Relaxed structures: ThOS

One point defect at a time was put into ThOS: O vacancy; Cu interstitial. The perfect cell has 24 atoms. Its lattice was held, and the atoms relaxed.

ThOS (P4/nmm), relaxed in r2SCAN+D3(BJ)-ATM:
{"group": "P4/nmm", "origin": 2, "cell": {"a": 3.967, "c": 6.755}, "sites": [["O", "2a", 0.25, 0.75, 0], ["S", "2c", 0.25, 0.25, 0.6391], ["Th", "2c", 0.25, 0.25, 0.1999]]}

A neutral O vacancy in ThOS (P4/nmm), 24-atom cell, relaxed in r2SCAN:
{"group": "I-4m2", "cell": {"a": 7.954, "c": 13.544}, "sites": [["O", "2b", 0, 0, 0.5], ["O", "4f", 0, 0.5, 0.5005], ["O", "8g", 0.2473, 0.2473, 0], ["S", "8i", 0, 0.2461, 0.8223], ["S", "8i", 0, 0.2489, 0.3206], ["Th", "8i", 0, 0.2507, 0.5999], ["Th", "8i", 0, 0.2545, 0.102]]}

A neutral O vacancy in ThOS (P4/nmm), 24-atom cell, relaxed in PBEsol:
{"group": "I-4m2", "cell": {"a": 7.873, "c": 13.39}, "sites": [["O", "2b", 0, 0, 0.5], ["O", "4f", 0, 0.5, 0.5005], ["O", "8g", 0.2465, 0.2465, 0], ["S", "8i", 0, 0.2453, 0.8221], ["S", "8i", 0, 0.2487, 0.3203], ["Th", "8i", 0, 0.2508, 0.6006], ["Th", "8i", 0, 0.2555, 0.1031]]}

A neutral O vacancy in ThOS (P4/nmm), 24-atom cell, relaxed in r2SCAN+D3(BJ)-ATM:
{"group": "I-4m2", "cell": {"a": 7.934, "c": 13.51}, "sites": [["O", "2b", 0, 0, 0.5], ["O", "4f", 0, 0.5, 0.5005], ["O", "8g", 0.2472, 0.2472, 0], ["S", "8i", 0, 0.2461, 0.8222], ["S", "8i", 0, 0.2489, 0.3205], ["Th", "8i", 0, 0.2507, 0.6001], ["Th", "8i", 0, 0.2544, 0.1022]]}

A neutral Cu interstitial in ThOS (P4/nmm), 24-atom cell, relaxed in r2SCAN:
{"group": "I-4m2", "cell": {"a": 7.954, "c": 13.544}, "sites": [["Cu", "2d", 0, 0.5, 0.75], ["O", "2a", 0, 0, 0], ["O", "2b", 0, 0, 0.5], ["O", "4f", 0, 0.5, 0.5005], ["O", "8g", 0.2488, 0.2488, 0.5], ["S", "8i", 0, 0.2436, 0.8208], ["S", "8i", 0, 0.2503, 0.3206], ["Th", "8i", 0, 0.2453, 0.5969], ["Th", "8i", 0, 0.2525, 0.1005]]}

A neutral Cu interstitial in ThOS (P4/nmm), 24-atom cell, relaxed in PBEsol:
{"group": "I-4m2", "cell": {"a": 7.873, "c": 13.39}, "sites": [["Cu", "2d", 0, 0.5, 0.75], ["O", "2a", 0, 0, 0], ["O", "2b", 0, 0, 0.5], ["O", "4f", 0, 0.5, 0.5009], ["O", "8g", 0.2488, 0.2488, 0.5], ["S", "8i", 0, 0.2423, 0.8205], ["S", "8i", 0, 0.2503, 0.3199], ["Th", "8i", 0, 0.245, 0.5976], ["Th", "8i", 0, 0.2527, 0.1008]]}

A neutral Cu interstitial in ThOS (P4/nmm), 24-atom cell, relaxed in r2SCAN+D3(BJ)-ATM:
{"group": "I-4m2", "cell": {"a": 7.934, "c": 13.51}, "sites": [["Cu", "2d", 0, 0.5, 0.75], ["O", "2a", 0, 0, 0], ["O", "2b", 0, 0, 0.5], ["O", "4f", 0, 0.5, 0.5006], ["O", "8g", 0.2488, 0.2488, 0.5], ["S", "8i", 0, 0.2434, 0.8208], ["S", "8i", 0, 0.2503, 0.3205], ["Th", "8i", 0, 0.2452, 0.5971], ["Th", "8i", 0, 0.2525, 0.1007]]}
